Crystal record: Au5Sn2 (P4/mmm)

Au5Sn2 was derived from Pt5Sn2 (P4/mmm) by replacing Pt by Au.

r2SCAN: meta-GGA DFT (our DFT code), gave the structure
PBEsol: plane-wave DFT (our DFT code), relaxed for itself
MACE-MPA-0: machine-learned potential, relaxed for itself

Computing times, on virtual CPUs of a shared AMD EPYC server
Method | k-points | One run
r2SCAN (our DFT code) | 10×10×5 | 80 s on 1 CPU
r2SCAN (GPAW) | 10×10×5 | not given
PBEsol (our DFT code) | 10×10×5 | 47 s on 1 CPU
OFR2 (VASP) | 10×10×5 | not given
r2SCAN+SOC (our DFT code) | 10×10×5 | 87 s on 2 CPUs
HSE06 (our DFT code) | 8×8×4 | 70 s on 6 CPUs
M06-SX (VASP) | 8×8×4 | not given
MACE-MPA-0 | n/a | under 1 s on 1 CPU
One run is the wall time to compute the 7-atom cell from scratch, at fixed geometry with those k-points, plus any analysis of its bands, orbitals and charges, which differs between methods. M06-SX (VASP) takes its exact exchange from every second k-point along each axis.

The resistivity is only the part that phonons cause in a perfect, ordered crystal, by the Boltzmann equation with harmonic phonons and no thermal expansion. In tests, half of 74 compounds measured 1.1 to 2 times r2SCAN's value, or 1.2 to 2.1 times PBEsol's, in part from their defects. A quarter measured more, carbides often several times as much, and a few about a third less than was computed. Spin-orbit coupling is left out, and can matter with Au: in tests with Ta, W, Re, Ir and Pt, leaving it out put the resistivity 4 to 36% low. The mean over directions is the inverse of the mean conductivity, and is near a polycrystal's value.

Formation energy (eV/atom): r2SCAN gives 0.011, PBEsol gives −0.042, MACE-MPA-0 gives −0.045
Volume per atom (Å³): r2SCAN gives 20.42, PBEsol gives 19.89, MACE-MPA-0 gives 21.15
Resistivity from phonons at 300 K (mean over directions), in μΩ cm: PBEsol gives 24.4
Bulk modulus (GPa): PBEsol gives 112, MACE-MPA-0 gives 81

It has no band gap in r2SCAN. It has none in HSE06 or M06-SX either.

At 0 K, PBEsol finds no imaginary vibration in a supercell of 126 atoms.

The crystal is tetragonal (P4/mmm). Its primitive cell in POSCAR format:
Au5Sn2
1.0
4.1696 0 0
0 4.1696 0
0 0 8.2235
Sn Au
2 5
Direct
0 0 0.5
0.5 0.5 0
0 0 0
0 0.5 0.2665
0 0.5 0.7335
0.5 0 0.2665
0.5 0 0.7335